Relaxed structures: Ga7As2Sb5

In Ga7As2Sb5, one Sb atom in 10 (site 3 of 3) was replaced by Ge, Sn or Te. All runs used one cell of 28 atoms, in which the atoms and the lattice relaxed.

Ga7As2Sb5 (I-4m2), relaxed in r2SCAN:
{"group": "I-4m2", "cell": {"a": 4.248, "c": 41.921}, "sites": [["As", "4f", 0, 0.5, 0.532], ["Ga", "2b", 0, 0, 0.5], ["Ga", "4e", 0, 0, 0.0643], ["Ga", "4e", 0, 0, 0.2128], ["Ga", "4e", 0, 0, 0.3615], ["Sb", "2c", 0, 0.5, 0.25], ["Sb", "4f", 0, 0.5, 0.1014], ["Sb", "4f", 0, 0.5, 0.6757]]}

Ga7As2Sb5 (I-4m2), relaxed in PBEsol:
{"group": "I-4m2", "cell": {"a": 4.237, "c": 41.793}, "sites": [["As", "4f", 0, 0.5, 0.032], ["Ga", "2a", 0, 0, 0], ["Ga", "4e", 0, 0, 0.1385], ["Ga", "4e", 0, 0, 0.2872], ["Ga", "4e", 0, 0, 0.4358], ["Sb", "2d", 0, 0.5, 0.75], ["Sb", "4f", 0, 0.5, 0.1757], ["Sb", "4f", 0, 0.5, 0.6014]]}

Ga7As2Sb5 (I-4m2), relaxed in HSE06:
{"group": "I-4m2", "cell": {"a": 4.253, "c": 42.009}, "sites": [["As", "4f", 0, 0.5, 0.5321], ["Ga", "2b", 0, 0, 0.5], ["Ga", "4e", 0, 0, 0.0644], ["Ga", "4e", 0, 0, 0.2129], ["Ga", "4e", 0, 0, 0.3614], ["Sb", "2c", 0, 0.5, 0.25], ["Sb", "4f", 0, 0.5, 0.1015], ["Sb", "4f", 0, 0.5, 0.6757]]}

Ge substituting for Sb (site 3 of 3) in Ga7As2Sb5 (I-4m2), 1 in 10, relaxed in r2SCAN:
28
Lattice="4.2153 4.209 0 4.2144 -4.2081 0 2.1076 2.1045 -20.9727" pbc="T T T"
As 6.322 0.001 -19.662
As 6.323 4.209 -19.683
Ga 2.109 2.098 -18.322
Ga 6.321 2.111 -18.322
Sb 4.215 2.105 -16.737
Sb 8.43 2.105 -16.741
Ga 4.217 -0.002 -15.178
Ga 8.428 0.003 -15.178
Sb 6.322 0.001 -13.595
Sb 6.323 4.209 -13.598
Ga 2.117 2.104 -12.026
Ga 6.313 2.106 -12.026
Sb 4.215 -2.104 -10.461
Sb 4.215 2.105 -10.431
Ga 4.215 -0.018 -8.863
Ga 8.429 0.019 -8.863
Sb 2.107 0 -7.287
Sb 6.322 0.001 -7.287
Ga 2.235 2.104 -5.673
Ga 6.195 2.105 -5.673
Sb 4.215 -2.104 -4.261
Ge 4.215 2.105 -4.234
Ga 4.215 0.109 -2.79
Ga 4.215 4.1 -2.79
As 2.107 0 -1.414
As 6.322 0.001 -1.415
Ga 2.122 -2.104 -0.068
Ga 6.308 -2.103 -0.068

Ge substituting for Sb (site 3 of 3) in Ga7As2Sb5 (I-4m2), 1 in 10, relaxed in PBEsol:
28
Lattice="4.2025 4.1957 0 4.2016 -4.1948 0 2.1013 2.0979 -20.9155" pbc="T T T"
As 6.303 0.001 -19.608
As 6.304 4.196 -19.631
Ga 2.103 2.091 -18.273
Ga 6.302 2.105 -18.273
Sb 4.202 2.098 -16.691
Sb 8.404 2.099 -16.696
Ga 4.204 -0.003 -15.136
Ga 8.402 0.004 -15.136
Sb 6.303 0.001 -13.558
Sb 6.304 4.196 -13.562
Ga 2.113 2.097 -11.993
Ga 6.292 2.1 -11.993
Sb 4.202 -2.097 -10.434
Sb 4.202 2.098 -10.399
Ga 4.202 -0.019 -8.838
Ga 8.404 0.021 -8.838
Sb 2.101 0 -7.266
Sb 6.303 0.001 -7.265
Ga 2.229 2.098 -5.658
Ga 6.176 2.098 -5.658
Sb 4.202 -2.097 -4.252
Ge 4.202 2.098 -4.22
Ga 4.202 0.106 -2.781
Ga 4.203 4.09 -2.781
As 2.101 0 -1.412
As 6.303 0.001 -1.413
Ga 2.115 -2.098 -0.068
Ga 6.289 -2.096 -0.068

Ge substituting for Sb (site 3 of 3) in Ga7As2Sb5 (I-4m2), 1 in 10, relaxed in HSE06:
28
Lattice="4.2166 4.2148 0 4.2161 -4.2142 0 2.1083 2.1074 -21.0506" pbc="T T T"
As 6.325 0 -19.726
As 6.325 4.215 -19.746
Ga 2.109 2.101 -18.379
Ga 6.324 2.114 -18.379
Sb 4.216 2.108 -16.792
Sb 8.433 2.108 -16.796
Ga 4.218 -0.002 -15.232
Ga 8.431 0.003 -15.232
Sb 6.325 0 -13.645
Sb 6.325 4.215 -13.648
Ga 2.118 2.106 -12.077
Ga 6.315 2.109 -12.077
Sb 4.216 -2.107 -10.504
Sb 4.216 2.108 -10.475
Ga 4.217 -0.017 -8.909
Ga 8.432 0.018 -8.909
Sb 2.108 0 -7.322
Sb 6.325 0 -7.322
Ga 2.231 2.107 -5.708
Ga 6.202 2.108 -5.708
Sb 4.216 -2.107 -4.281
Ge 4.216 2.108 -4.254
Ga 4.216 0.106 -2.795
Ga 4.217 4.109 -2.795
As 2.108 0 -1.414
As 6.325 0 -1.415
Ga 2.122 -2.107 -0.06
Ga 6.311 -2.107 -0.06

Sn substituting for Sb (site 3 of 3) in Ga7As2Sb5 (I-4m2), 1 in 10, relaxed in r2SCAN:
28
Lattice="4.2343 4.2203 0 4.2345 -4.2205 0 2.1171 2.1101 -21.1743" pbc="T T T"
Ga 4.241 4.22 -21.15
Ga 8.462 4.22 -21.15
As 6.352 0 -19.802
As 6.351 4.22 -19.789
Ga 6.351 -2.107 -18.442
Ga 6.352 2.107 -18.442
Sb 4.234 2.11 -16.875
Sb 8.469 2.11 -16.871
Ga 4.233 0.002 -15.313
Ga 4.236 4.218 -15.313
Sb 6.352 0 -13.745
Sb 6.351 4.22 -13.742
Ga 6.347 -2.11 -12.178
Ga 6.356 2.109 -12.178
Sb 4.234 2.11 -10.617
Sb 8.469 2.11 -10.597
Ga 4.234 0.009 -9.036
Ga 4.235 4.211 -9.036
Sb 2.117 0 -7.459
Sb 6.352 0 -7.46
Ga 2.141 2.11 -5.871
Ga 6.328 2.11 -5.871
Sb 4.234 -2.11 -4.311
Sn 4.234 2.11 -4.315
Ga 4.235 0.031 -2.695
Ga 4.234 4.189 -2.695
As 2.117 0 -1.331
As 6.352 0 -1.331

Sn substituting for Sb (site 3 of 3) in Ga7As2Sb5 (I-4m2), 1 in 10, relaxed in PBEsol:
28
Lattice="4.222 4.2047 0 4.2221 -4.2048 0 2.111 2.1023 -21.1187" pbc="T T T"
Ga 4.23 4.204 -21.094
Ga 8.436 4.205 -21.094
As 6.333 0 -19.752
As 6.333 4.205 -19.736
Ga 6.332 -2.098 -18.394
Ga 6.334 2.098 -18.394
Sb 4.222 2.102 -16.831
Sb 8.444 2.102 -16.827
Ga 4.22 0.003 -15.272
Ga 4.224 4.202 -15.272
Sb 6.333 0 -13.71
Sb 6.333 4.205 -13.706
Ga 6.327 -2.101 -12.145
Ga 6.34 2.101 -12.145
Sb 4.222 2.102 -10.591
Sb 8.444 2.102 -10.567
Ga 4.222 0.011 -9.01
Ga 4.223 4.193 -9.01
Sb 2.111 0 -7.439
Sb 6.333 0 -7.44
Ga 2.133 2.103 -5.855
Ga 6.311 2.102 -5.855
Sb 4.222 -2.102 -4.302
Sn 4.222 2.102 -4.307
Ga 4.222 0.03 -2.687
Ga 4.222 4.174 -2.687
As 2.111 0 -1.329
As 6.333 0 -1.329

Sn substituting for Sb (site 3 of 3) in Ga7As2Sb5 (I-4m2), 1 in 10, relaxed in HSE06:
28
Lattice="4.2382 4.2304 0 4.2386 -4.2308 0 2.1191 2.1152 -21.234" pbc="T T T"
Ga 4.232 0 -21.204
Ga 4.245 4.23 -21.204
As 6.358 0 -19.848
As 6.357 4.23 -19.835
Ga 6.357 -2.113 -18.482
Ga 6.358 2.112 -18.482
Sb 4.238 2.115 -16.914
Sb 8.477 2.115 -16.91
Ga 4.237 0.002 -15.351
Ga 4.24 4.228 -15.351
Sb 6.358 0 -13.782
Sb 6.357 4.23 -13.78
Ga 6.353 -2.115 -12.215
Ga 6.362 2.114 -12.215
Sb 4.238 2.115 -10.651
Sb 8.477 2.115 -10.632
Ga 4.238 0.009 -9.072
Ga 4.239 4.221 -9.072
Sb 2.119 0 -7.489
Sb 6.358 0 -7.489
Ga 2.14 2.115 -5.903
Ga 6.337 2.115 -5.903
Sb 4.238 -2.115 -4.324
Sn 4.238 2.115 -4.33
Ga 4.239 0.03 -2.703
Ga 4.238 4.201 -2.703
As 2.119 0 -1.333
As 6.358 0 -1.332

Te substituting for Sb (site 3 of 3) in Ga7As2Sb5 (I-4m2), 1 in 10, relaxed in r2SCAN (doubtful):
28
Lattice="4.287 4.2661 0 4.2869 -4.266 0 2.1435 2.133 -20.9718" pbc="T T T"
Ga 4.291 0 -20.936
Ga 8.57 0 -20.936
As 6.43 0 -19.618
As 6.43 4.266 -19.625
Ga 2.144 2.131 -18.279
Ga 6.43 2.135 -18.279
Sb 4.287 2.133 -16.729
Sb 8.574 2.133 -16.73
Ga 4.288 0 -15.179
Ga 8.573 0 -15.179
Sb 6.43 0 -13.622
Sb 6.43 4.266 -13.624
Ga 2.145 2.132 -12.071
Ga 6.429 2.134 -12.071
Sb 4.287 2.133 -10.508
Sb 8.574 2.133 -10.513
Ga 4.287 -0.004 -8.96
Ga 8.574 0.004 -8.96
Sb 2.143 0 -7.395
Sb 6.43 0 -7.394
Ga 6.369 -2.133 -5.851
Ga 6.492 2.133 -5.851
Sb 4.287 -2.133 -4.229
Te 4.287 2.133 -4.243
Ga 4.287 -0.056 -2.577
Ga 8.574 0.056 -2.577
As 2.143 0 -1.319
As 6.43 0 -1.319

Te substituting for Sb (site 3 of 3) in Ga7As2Sb5 (I-4m2), 1 in 10, relaxed in PBEsol:
28
Lattice="4.2738 4.2532 0 4.2738 -4.2532 0 2.1369 2.1266 -20.8909" pbc="T T T"
Ga 4.28 0 -20.855
Ga 8.542 0 -20.855
As 6.411 4.253 -19.553
As 6.411 0 -19.541
Ga 2.138 2.123 -18.211
Ga 6.41 2.13 -18.211
Sb 4.274 2.127 -16.665
Sb 8.548 2.127 -16.667
Ga 4.275 -0.001 -15.121
Ga 8.546 0.001 -15.121
Sb 6.411 0 -13.57
Sb 6.411 4.253 -13.573
Ga 2.14 2.125 -12.024
Ga 6.408 2.128 -12.024
Sb 4.274 2.127 -10.465
Sb 8.548 2.127 -10.475
Ga 4.274 -0.006 -8.924
Ga 8.547 0.006 -8.924
Sb 2.137 0 -7.367
Sb 6.411 0 -7.365
Ga 6.353 -2.127 -5.826
Ga 6.469 2.127 -5.826
Sb 4.274 -2.127 -4.211
Te 4.274 2.127 -4.227
Ga 4.274 -0.051 -2.57
Ga 8.547 0.051 -2.57
As 2.137 0 -1.312
As 6.411 0 -1.311
